Computed properties of Ti3CrC4 (Cmmm)

This crystal was modelled from Ti3VC4 (Cmmm) by replacing V by Cr.

Method
The geometry is from r2SCAN (VASP, 520 eV cutoff) under symmetry constraints. Single-point runs followed with the hybrid HSE06 (VASP). Values from PBEsol (GPAW) and the machine-learned potential MACE-MPA-0 follow a separate relaxation.

Computing times, on virtual CPUs of a shared AMD EPYC server
Method | k-points | One run
r2SCAN (VASP) | 7×7×12 | not given
r2SCAN (GPAW) | 7×7×12 | 7.6 min on 8 CPUs
PBEsol (GPAW) | 7×7×12 | 3.9 min on 8 CPUs
OFR2 (VASP) | 7×7×12 | not given
HSE06 (VASP) | 6×6×10 | not given
MACE-MPA-0 | n/a | under 1 s on 1 CPU
One run is the wall time to compute the 8-atom cell from scratch, at fixed geometry with those k-points, plus any analysis of its bands, orbitals and charges, which differs between methods. HSE06 (VASP) takes its exact exchange from every second k-point along each axis.

r2SCAN tends to overstate a metal's moments. The formation energy's elemental references include diamond-cubic C. HSE06 tends to make a metal's bands too wide and its moments too large, so a GGA is often nearer to measurement. The density of states is a broadened average over interpolated bands, and can be 20% or more from the value at the Fermi level itself. The spins were started parallel, and another order may lie lower.

Structure
data_Ti3CrC4
_symmetry_space_group_name_H-M 'Cmmm'
_symmetry_Int_Tables_number 65
_cell_length_a 6.034
_cell_length_b 8.525
_cell_length_c 3.052
_cell_angle_alpha 90
_cell_angle_beta 90
_cell_angle_gamma 90
loop_
_atom_site_label
_atom_site_fract_x
_atom_site_fract_y
_atom_site_fract_z
C1 0.2572 0 0.5
C2 0 0.2515 0
Ti1 0 0 0
Ti2 0.25 0.25 0.5
Cr1 0 0.5 0

Stability
At 0 K, MACE-MPA-0 finds no imaginary vibration in a supercell of 64 atoms.

Properties
Formation energy (eV/atom): r2SCAN gives −0.748, MACE-MPA-0 gives −0.669
Spin moment per atom (μB): r2SCAN gives 0.22, HSE06 gives 0.24, PBEsol gives 0.09
Volume per atom (Å³): r2SCAN gives 9.81, PBEsol gives 9.45, MACE-MPA-0 gives 9.57
Bulk modulus (GPa): MACE-MPA-0 gives 272
Density of states at E_F (states/eV per atom): r2SCAN gives 0.25, HSE06 gives 0.15, PBEsol gives 0.43

It has no band gap in r2SCAN, and the states at the Fermi level are mainly Cr d and Ti d. It has none in HSE06 either.